Trigonal LaNi2TaO6 from first principles

This crystal was modelled from ScNi2TaO6 (R3) by replacing Sc by La.

Our DFT code relaxed the cell in HSE06, with our DFT code's soft PAW datasets, plane waves to 420 eV, Gaussian smearing of 0.02 eV, and energies, forces and stresses corrected to twice the k-points along each axis by r2SCAN's change. That geometry also served for AM05+SOC (VASP). A copy was also relaxed with r2SCAN (our DFT code).

Computing times, on virtual CPUs of a shared AMD EPYC server
Method | k-points | One run
HSE06 (our DFT code) | 3×3×3 | 97 s on 1 CPU
r2SCAN (our DFT code) | 6×6×6 | 1.8 min on 1 CPU
AM05+SOC (VASP) | 6×6×6 | not given
r2SCAN (our DFT code, second run) | 6×6×6 | 3.1 min on 2 CPUs
TASK (VASP) | 6×6×6 | not given
PBEsol+DMFT (w2dynamics) | 8×8×8 | not given
One run is the wall time to compute the 10-atom cell from scratch, at fixed geometry with those k-points, plus any analysis of its bands, orbitals and charges, which differs between methods. Semilocal runs correct the energies, forces and stresses of HSE06 (our DFT code) for a coarse k-mesh, and a single run's time leaves them out. DMFT's k-points and times are for primitive cells, which can have fewer atoms, and one run covers its bands and all the iterations of its loop.

The HSE06 k-mesh is coarse, which can put its gap about 0.05 eV off. Bulk LaNi2TaO6 was computed with one antiparallel order, which can lower its symmetry. At its relaxed geometry under PBEsol, the parallel order ends about 215 meV per magnetic atom higher, and no other order was tried. That test may not hold for HSE06, which finds much larger moments.

The crystal is trigonal, R3 (No. 146, hexagonal axes), with a = 5.352 Å, c = 14.328 Å. Its sites are O 9b (0.0046, 0.3334, 0.2584), 9b (0.2387, 0.3028, 0.1026); La 3a (0, 0, 0.7259); Ni 3a (0, 0, 0.9990), 3a (0, 0, 0.5047); Ta 3a (0, 0, 0.2025).

At 0 K, PBEsol in our DFT code finds no imaginary vibration at the zone centre.

Property | HSE06 | r2SCAN | AM05+SOC
Band gap (eV) | 4.66 | 2.39 | 0.70
Formation energy (eV/atom) | −2.522 | −2.489 | n/a
Volume per atom (Å³) | 11.85 | 11.74 | n/a
Bulk modulus (GPa) | 144 | 147 | n/a
Harmonic-mean electron mass (m_e) | n/a | 3.272 | n/a
Shear modulus (GPa) | 62 | 61 | n/a

In HSE06 the gap is indirect. The machine-learned potential CHGNet 0.3.0 disagrees on the shear modulus, giving 41 GPa. Dynamical mean-field theory (PBEsol+DMFT in w2dynamics; U = 8.9 eV and J = 0.93 eV on Ni d; a static U of 8 eV on O p; no 4f states) describes the paramagnet at 600 K. Such results depend on U and J, and a gap is typically 0.6 eV off. The paramagnet is an insulator, whose states are 61% Ni d just below the gap and 6% just above. It has a gap of about 3.8 eV and unscreened d moments of up to 1.9 μB.